Relaxed structures: BaCaTi2O6

In BaCaTi2O6, every Ti atom was replaced by Sn or Hf. Each began in the structure of BaCaTi2O6, and the atoms and the lattice relaxed within its symmetry.

BaCaTi2O6 (Pm), unstable to distortion according to a learned potential, relaxed in PBEsol:
{"group": "Pm", "cell": {"a": 3.879, "b": 5.553, "c": 5.607, "beta": 90.06}, "sites": [["Ba", "1a", 0.0057, 0, 0.9992], ["Ca", "1b", 0.0022, 0.5, 0.5427], ["O", "1a", 0.0065, 0, 0.4866], ["O", "1b", 0.0065, 0.5, 0.9681], ["O", "2c", 0.5067, 0.2561, 0.7252], ["O", "2c", 0.5069, 0.2541, 0.2364], ["Ti", "1a", 0.5044, 0, 0.5067], ["Ti", "1b", 0.5054, 0.5, 0.0156]]}

BaCaSn2O6 (Pm), unstable to distortion according to a learned potential, relaxed in PBEsol:
{"group": "Pm", "cell": {"a": 4.091, "b": 5.768, "c": 5.776, "beta": 90.68}, "sites": [["Ba", "1a", 0.0075, 0, 0.9931], ["Ca", "1b", 0.8976, 0.5, 0.5255], ["O", "1a", 0.0091, 0, 0.497], ["O", "1b", 0.0084, 0.5, 0.9617], ["O", "2c", 0.527, 0.255, 0.7384], ["O", "2c", 0.5381, 0.2558, 0.2491], ["Sn", "1a", 0.5027, 0, 0.4931], ["Sn", "1b", 0.5021, 0.5, 0.9969]]}

BaCaHf2O6 (Pm), unstable to distortion according to a learned potential, relaxed in PBEsol:
{"group": "Pm", "cell": {"a": 4.163, "b": 5.818, "c": 5.816, "beta": 90.62}, "sites": [["Ba", "1a", 0.9972, 0, 0.9936], ["Ca", "1b", 0.8659, 0.5, 0.5145], ["Hf", "1a", 0.4975, 0, 0.4939], ["Hf", "1b", 0.4972, 0.5, 0.9962], ["O", "1a", 0.0156, 0, 0.4947], ["O", "1b", 0.0155, 0.5, 0.9729], ["O", "2c", 0.5398, 0.2526, 0.7406], ["O", "2c", 0.5446, 0.2545, 0.2476]]}

BaCaHf2O6 (Pm), held on the lattice of BaCaTi2O6, relaxed in PBEsol:
{"group": "Pm", "cell": {"a": 3.879, "b": 5.553, "c": 5.608, "beta": 90.0}, "sites": [["Ba", "1a", 0.0043, 0, 0.9962], ["Ca", "1b", 0.9325, 0.5, 0.524], ["Hf", "1a", 0.4949, 0, 0.499], ["Hf", "1b", 0.4952, 0.5, 0.0024], ["O", "1a", 0.0031, 0, 0.4771], ["O", "1b", 0.0036, 0.5, 0.9425], ["O", "2c", 0.5254, 0.2508, 0.7449], ["O", "2c", 0.5367, 0.2602, 0.2557]]}
